Magnetic moments of K2BaCo2F8 (R-3m)

The starting structure is that of K2SrBe2F8 (R-3m), with Be replaced by Co, and Sr replaced by Ba.

Method
VASP relaxed the atoms and the lattice in PBE+U, with PBE PAW potentials (F, K_sv, Co, Ba_sv_GW), a 520 eV cutoff, Gaussian smearing of 0.05 eV, U = 3.32 eV on Co d and 4×4×4 k-points along the computed cell's own vectors. r2SCAN was run once at that geometry, with no U, from the same starting spins. The spins are collinear and spin–orbit coupling is left out, so no moment has an orbital part. An atom's moment is the part within a sphere round it, so the atoms' moments needn't add up to the cell's. In a test, such moments on V to Ni lay typically 0.2 to 0.4 μB from measured ordered moments. In a test, a search of spin orders like the one below ended with antiparallel spins for three in four known antiferromagnets, and with parallel ones for seven in eight ferromagnets.

Computing times, on virtual CPUs of a shared Intel Xeon server
Method | k-points | Work | Runs | Total CPU time
PBE+U (VASP) | 4×4×4 | 1 cell of 13 atoms, relaxed | 5 | 3.8 h
r2SCAN (VASP) | 4×4×4 | 1 cell of 13 atoms, fixed geometry | 1 | 48 min
A total includes any relaxation, mostly from another method's geometry, and further runs for band edges, spin states, other properties or references, whose cells and meshes can differ.

A machine-learned potential finds that the relaxed structure, once disturbed, distorts and gains about 24 meV per atom or more. The PBE+U formation energy is against the pure elements, each relaxed by the same method but with no U on Co. It includes the fitted corrections of Wang et al. (2021) that the Materials Project uses: −0.462 eV for each F and −1.638 eV for each Co. In a test on known compounds, such values lay typically 0.05 eV per atom from measured enthalpies, and over 0.18 in one case of ten. It doesn't show whether the crystal is stable against other compounds.

Results
Net spin moment of the 13-atom cell: PBE+U gives 6.00 μB, r2SCAN gives 6.00 μB
Formation energy: PBE+U gives −2.945 eV/atom
Volume: PBE+U gives 17.95 Å³ per atom

In PBE+U the state given has parallel spins, and a gap at the computed k-points. Its spins started with sizes of 4 μB on Co. The crystal was first relaxed from a start with parallel spins, and two other patterns of signs were then tried at that geometry. The first state is the one given. The nearest other had antiparallel spins that cancel, and lay within 1 meV per atom of Co of it, above or below. So small a difference leaves the true order open. The relaxation kept the symmetry of the atoms and their starting spins. Any distortions of under 0.02 Å were then averaged out.

Structure
The crystal is trigonal, R-3m (No. 166, hexagonal axes), with a = 6.162 Å, c = 21.287 Å. These and the sites are of the conventional cell, and the computed one has 13 atoms.

Element | Site | Position | Spin moment in PBE+U (μB) | Spin moment in r2SCAN (μB)
F | 18h | 0.1603, 0.3206, 0.0972 | 0.04 | 0.05
F | 6c | 0, 0, 0.3148 | 0.05 | 0.06
K | 6c | 0, 0, 0.1961 | 0.00 | 0.00
Co | 6c | 0, 0, 0.4047 | 2.74 | 2.70
Ba | 3a | 0, 0, 0 | 0.00 | 0.00